Relaxed structures: Zr2WTiSe8

In a sheet of Zr2WTiSe8, every Ti atom was replaced by V, Sn or Hf. Each began in the structure of Zr2WTiSe8, and the atoms and the in-plane lattice relaxed within its symmetry.

A sheet of Zr2WTiSe8, relaxed in PBEsol (VASP):
12
Lattice="6.1189 0 0 0 7.0775 0 0 0 16.3345" pbc="T T F"
Se 1.962 0 6.535
Se 1.969 3.539 6.513
Se 5.182 1.777 6.574
Se 5.182 5.301 6.574
Ti 0 0 8.167
Zr 3.059 1.783 8.167
W 0 3.539 8.167
Zr 3.059 5.295 8.167
Se 4.157 0 9.799
Se 0.937 1.777 9.76
Se 4.15 3.539 9.822
Se 0.937 5.301 9.76

A sheet of Zr2WVSe8, spin-polarized, relaxed in PBEsol (VASP):
12
Lattice="6.0626 0 0 0 7.01 0 0 0 16.3107" pbc="T T F"
Se 1.919 0 6.505
Se 1.96 3.505 6.5
Se 5.149 1.733 6.567
Se 5.149 5.277 6.567
V 0 0 8.155
Zr 3.031 1.741 8.155
W 0 3.505 8.155
Zr 3.031 5.269 8.155
Se 0.914 1.733 9.744
Se 0.914 5.277 9.744
Se 4.144 0 9.806
Se 4.103 3.505 9.81

A sheet of Zr2WSnSe8, unstable to distortion according to a learned potential, relaxed in PBEsol (VASP):
12
Lattice="6.3496 0 0 0 7.5972 0 0 0 16.3455" pbc="T T F"
Se 2.312 0 6.532
Se 5.366 2.054 6.636
Se 2.047 3.799 6.629
Se 5.366 5.543 6.636
Sn 0 0 8.173
Zr 3.175 1.897 8.173
W 0 3.799 8.173
Zr 3.175 5.7 8.173
Se 0.984 2.054 9.709
Se 4.303 3.799 9.716
Se 0.984 5.543 9.709
Se 4.037 0 9.814

A sheet of Zr2WHfSe8, relaxed in PBEsol (VASP):
12
Lattice="6.2061 0 0 0 7.2029 0 0 0 16.3518" pbc="T T F"
Se 2.058 0 6.532
Se 1.993 3.601 6.544
Se 5.229 1.864 6.566
Se 5.229 5.339 6.566
Hf 0 0 8.176
Zr 3.103 1.831 8.176
W 0 3.601 8.176
Zr 3.103 5.372 8.176
Se 4.148 0 9.82
Se 0.977 1.864 9.786
Se 4.213 3.601 9.808
Se 0.977 5.339 9.786
